Relaxed structures: CoTi2Te4

In CoTi2Te4, every Te atom was replaced by S or Se. Each began in the structure of CoTi2Te4, and the atoms and the lattice relaxed within its symmetry.

CoTi2Te4 (C2/m), relaxed in PBEsol (our DFT code):
{"group": "C2/m", "cell": {"a": 13.744, "b": 3.765, "c": 6.444, "beta": 116.98}, "sites": [["Co", "2a", 0, 0, 0], ["Te", "4i", 0.1077, 0, 0.4479], ["Te", "4i", 0.1163, 0.5, 0.9527], ["Ti", "4i", 0.2486, 0.5, 0.7345]]}

CoTi2Te4 (C2/m), relaxed in BEEF-vdW (VASP):
{"group": "C2/m", "cell": {"a": 14.059, "b": 3.845, "c": 6.642, "beta": 117.23}, "sites": [["Co", "2a", 0, 0, 0], ["Te", "4i", 0.1098, 0, 0.447], ["Te", "4i", 0.1195, 0.5, 0.9566], ["Ti", "4i", 0.249, 0.5, 0.7315]]}

CoTi2S4 (C2/m), relaxed in PBEsol (our DFT code):
{"group": "C2/m", "cell": {"a": 12.287, "b": 3.312, "c": 5.712, "beta": 116.94}, "sites": [["Co", "2a", 0, 0, 0], ["S", "4i", 0.1118, 0, 0.4425], ["S", "4i", 0.1179, 0.5, 0.958], ["Ti", "4i", 0.2431, 0.5, 0.7348]]}

CoTi2S4 (C2/m), relaxed in BEEF-vdW (VASP):
{"group": "C2/m", "cell": {"a": 12.549, "b": 3.384, "c": 5.859, "beta": 117.21}, "sites": [["Co", "2a", 0, 0, 0], ["S", "4i", 0.1153, 0, 0.4434], ["S", "4i", 0.121, 0.5, 0.9611], ["Ti", "4i", 0.2433, 0.5, 0.7338]]}

CoTi2Se4 (C2/m), spin-polarized, relaxed in PBEsol (our DFT code):
{"group": "C2/m", "cell": {"a": 12.902, "b": 3.494, "c": 5.999, "beta": 116.95}, "sites": [["Co", "2a", 0, 0, 0], ["Se", "4i", 0.1107, 0, 0.4475], ["Se", "4i", 0.117, 0.5, 0.9529], ["Ti", "4i", 0.247, 0.5, 0.735]]}

CoTi2Se4 (C2/m), spin-polarized, relaxed in BEEF-vdW (VASP) (doubtful):
{"group": "C2/m", "cell": {"a": 13.376, "b": 3.613, "c": 6.23, "beta": 117.61}, "sites": [["Co", "2a", 0, 0, 0], ["Se", "4i", 0.1164, 0, 0.4536], ["Se", "4i", 0.1222, 0.5, 0.9549], ["Ti", "4i", 0.2495, 0, 0.2659]]}

CoTi2Se4 (C2/m), spin-polarized, relaxed in r2SCAN (our DFT code) (doubtful):
{"group": "C2/m", "cell": {"a": 13.36, "b": 3.618, "c": 6.258, "beta": 117.83}, "sites": [["Co", "2a", 0, 0, 0], ["Se", "4i", 0.118, 0, 0.4535], ["Se", "4i", 0.1252, 0.5, 0.9586], ["Ti", "4i", 0.2497, 0.5, 0.7327]]}
